Relaxed structures: TaPt2Se5Te

In TaPt2Se5Te, a fraction x of the Se atoms was replaced by S. Every composition used one cell of 9 atoms with 5 of these sites, and the atoms and the lattice relaxed.

TaPt2Se5Te (Cm), relaxed in rev-vdW-DF2 (VASP):
{"group": "Cm", "cell": {"a": 13.349, "b": 3.671, "c": 8.437, "beta": 103.27}, "sites": [["Pt", "2a", 0.1583, 0.5, 0.3392], ["Pt", "2a", 0.4847, 0.5, 0.9684], ["Se", "2a", 0.0244, 0, 0.2999], ["Se", "2a", 0.1207, 0.5, 0.0211], ["Se", "2a", 0.2917, 0, 0.3766], ["Se", "2a", 0.3545, 0, 0.9917], ["Se", "2a", 0.4896, 0.5, 0.6361], ["Ta", "2a", 0.3711, 0, 0.704], ["Te", "2a", 0.205, 0.5, 0.663]]}

TaPt2Se4STe (Cm), relaxed in rev-vdW-DF2 (VASP):
{"group": "Cm", "cell": {"a": 13.441, "b": 3.635, "c": 8.363, "beta": 103.98}, "sites": [["Pt", "2a", 0.1609, 0.5, 0.3421], ["Pt", "2a", 0.4886, 0.5, 0.964], ["S", "2a", 0.2838, 0, 0.3856], ["Se", "2a", 0.0277, 0, 0.2954], ["Se", "2a", 0.1259, 0.5, 0.0203], ["Se", "2a", 0.3587, 0, 0.9927], ["Se", "2a", 0.4867, 0.5, 0.6335], ["Ta", "2a", 0.3663, 0, 0.6975], ["Te", "2a", 0.2015, 0.5, 0.669]]}

TaPt2Se2S3Te (Cm), relaxed in r2SCAN+D3(BJ) (VASP):
{"group": "Cm", "cell": {"a": 13.175, "b": 3.563, "c": 8.445, "beta": 104.76}, "sites": [["Pt", "2a", 0.1572, 0.5, 0.3464], ["Pt", "2a", 0.4877, 0.5, 0.9762], ["S", "2a", 0.2833, 0, 0.3832], ["S", "2a", 0.3658, 0, 0.9693], ["S", "2a", 0.4813, 0.5, 0.6257], ["Se", "2a", 0.0208, 0, 0.3057], ["Se", "2a", 0.1238, 0.5, 0.0321], ["Ta", "2a", 0.3755, 0, 0.6933], ["Te", "2a", 0.2046, 0.5, 0.6681]]}

TaPt2Se2S3Te (Cm), relaxed in rev-vdW-DF2 (VASP):
{"group": "Cm", "cell": {"a": 13.055, "b": 3.58, "c": 8.402, "beta": 103.64}, "sites": [["Pt", "2a", 0.1581, 0.5, 0.3467], ["Pt", "2a", 0.4867, 0.5, 0.9713], ["S", "2a", 0.2858, 0, 0.3853], ["S", "2a", 0.3631, 0, 0.9736], ["S", "2a", 0.4831, 0.5, 0.6241], ["Se", "2a", 0.0194, 0, 0.3046], ["Se", "2a", 0.1253, 0.5, 0.0275], ["Ta", "2a", 0.3754, 0, 0.6956], ["Te", "2a", 0.2031, 0.5, 0.6712]]}

TaPt2SeS4Te (Cm), relaxed in rev-vdW-DF2 (VASP):
{"group": "Cm", "cell": {"a": 13.138, "b": 3.545, "c": 8.321, "beta": 104.37}, "sites": [["Pt", "2a", 0.1558, 0.5, 0.3435], ["Pt", "2a", 0.4902, 0.5, 0.9743], ["S", "2a", 0.1171, 0.5, 0.0336], ["S", "2a", 0.2842, 0, 0.3787], ["S", "2a", 0.3664, 0, 0.973], ["S", "2a", 0.4871, 0.5, 0.6252], ["Se", "2a", 0.017, 0, 0.3082], ["Ta", "2a", 0.377, 0, 0.6919], ["Te", "2a", 0.2052, 0.5, 0.6717]]}

TaPt2S5Te (Cm), relaxed in rev-vdW-DF2 (VASP):
{"group": "Cm", "cell": {"a": 13.157, "b": 3.515, "c": 8.269, "beta": 104.62}, "sites": [["Pt", "2a", 0.1553, 0.5, 0.3411], ["Pt", "2a", 0.4889, 0.5, 0.9808], ["S", "2a", 0.0275, 0, 0.3032], ["S", "2a", 0.1166, 0.5, 0.03], ["S", "2a", 0.2836, 0, 0.3783], ["S", "2a", 0.3648, 0, 0.9782], ["S", "2a", 0.4838, 0.5, 0.6224], ["Ta", "2a", 0.3766, 0, 0.695], ["Te", "2a", 0.2029, 0.5, 0.671]]}
